Relaxed structures: SnO

Sheets with different numbers of (010) layers were taken from layered SnO, stacked as in the bulk. Each sheet stands free in vacuum, and its atoms and in-plane lattice relaxed.

A sheet of SnO (Pmn21), 3 layers, relaxed in PBE+D3(BJ) (VASP):
12
Lattice="3.8575 0 0 0 3.3632 0 0 0 27.1421" pbc="T T F"
Sn 0.121 1.682 6.466
O 2.77 0 7.131
O 0.844 1.682 8.49
Sn 2.045 0 9.161
Sn 0.12 1.682 12.222
O 2.78 0 12.894
O 0.851 1.682 14.249
Sn 2.049 0 14.92
Sn 0.116 1.682 17.981
O 2.772 0 18.652
O 0.841 1.682 20.012
Sn 2.049 0 20.676
